Relaxed structures: InSb

In InSb, a fraction x of the In atoms was replaced by Ga. Every composition used one cell of 8 atoms with 4 of these sites, and the atoms and the lattice relaxed.

In3GaSb4 (P-43m), relaxed in LDA (VASP):
{"group": "P-43m", "cell": {"a": 6.362}, "sites": [["Ga", "1a", 0, 0, 0], ["In", "3c", 0, 0.5, 0.5], ["Sb", "4e", 0.2411, 0.2411, 0.7589]]}

InGa3Sb4 (P-43m), relaxed in LDA (VASP):
{"group": "P-43m", "cell": {"a": 6.163}, "sites": [["Ga", "3d", 0, 0, 0.5], ["In", "1b", 0.5, 0.5, 0.5], ["Sb", "4e", 0.2417, 0.2417, 0.2417]]}
